Computed properties of RbLiWO4 (I-4)

RbLiWO4 was modelled from CsLiWO4 (I-4) by replacing Cs by Rb.

VASP relaxed the cell in HSE06, with PBE PAW potentials (Li_sv, O, Rb_sv, W_sv), a 520 eV cutoff, Gaussian smearing of 0.02 eV, 25% exact exchange screened at 0.2 1/Å, and energies, forces and stresses corrected to twice the k-points along each axis by r2SCAN's change. That geometry also served for G0W0@r2SCAN (VASP). A copy was also relaxed with r2SCAN (VASP).

Computing times, on virtual CPUs of a shared Intel Xeon server
Method | k-points | One run
HSE06 (VASP) | 4×4×4 | not given
r2SCAN (VASP) | 6×6×6 | not given
rSCAN (GPAW) | 6×6×6 | 5.7 min on 2 CPUs
B3PW91 (VASP) | 4×4×4 | not given
G0W0@r2SCAN (VASP) | 3×3×3 | not given
evGW0@PBEsol (VASP) | 3×3×3 | not given
G0W0+BSE (VASP) | 5×5×5 | not given
One run is the wall time to compute the 7-atom cell from scratch, at fixed geometry with those k-points, plus any analysis of its bands, orbitals and charges, which differs between methods. Semilocal runs correct the energies, forces and stresses of HSE06 (VASP) for a coarse k-mesh, and a single run's time leaves them out. The time of a method with +BSE in its name includes its semilocal bands and screening, but not the run whose gap it borrows.

The G0W0@r2SCAN gap is rough, as its basis and k-mesh aren't fully converged. Spin-orbit coupling is left out of the properties listed below, though the crystal holds W.

The crystal is tetragonal, I-4 (No. 82), with a = 5.798 Å, c = 8.021 Å. Its sites are Li 2d (1/2, 0, 1/4); O 8g (0.402, 0.269, 0.127); Rb 2a (0, 0, 0); W 2b (0, 0, 1/2). W has 4 O at 1.78 Å.

Property | Method and value
Band gap (eV) | HSE06 gives 6.39, G0W0@r2SCAN gives 7.15, r2SCAN gives 5.53
Formation energy (eV/atom) | HSE06 gives −2.269, r2SCAN gives −2.415
Volume per atom (Å³) | HSE06 gives 19.26, r2SCAN gives 18.66
Harmonic-mean electron mass (m_e) | r2SCAN gives 0.716

In HSE06 the gap is direct; the valence edge is mainly O p; the conduction edge is mainly O s and Rb s. The self-consistent evGW0@PBEsol in the program VASP gives a band gap of 7.17 eV. Local-orbital LDA in the program SIESTA disagrees on the volume per atom, giving 16.54 Å³. Excitons were added by the Bethe-Salpeter equation (G0W0+BSE, in VASP), on PBEsol bands moved rigidly to the gap of G0W0@r2SCAN. In tests, such excitons' binding energies lay up to 35% above those of published calculations. The ions are held still. In a polar crystal their screening weakens the real binding, at times severalfold if it is well under 1 eV. The equation's k-mesh and limited bands can put its refractive index 5% off, or 10% near the absorption edge. Too narrow a borrowed gap puts the excitons too low by as much, and an index too high. In G0W0+BSE, the lowest direct exciton's binding energy is 2.73 eV, the lowest bright exciton's energy is 4.70 eV and the mean refractive index at 589 nm is 1.65. The binding energy counts from the smallest direct gap, and that exciton is dark or weak.

At 0 K, PBEsol in the program VASP finds no imaginary vibration at the zone centre.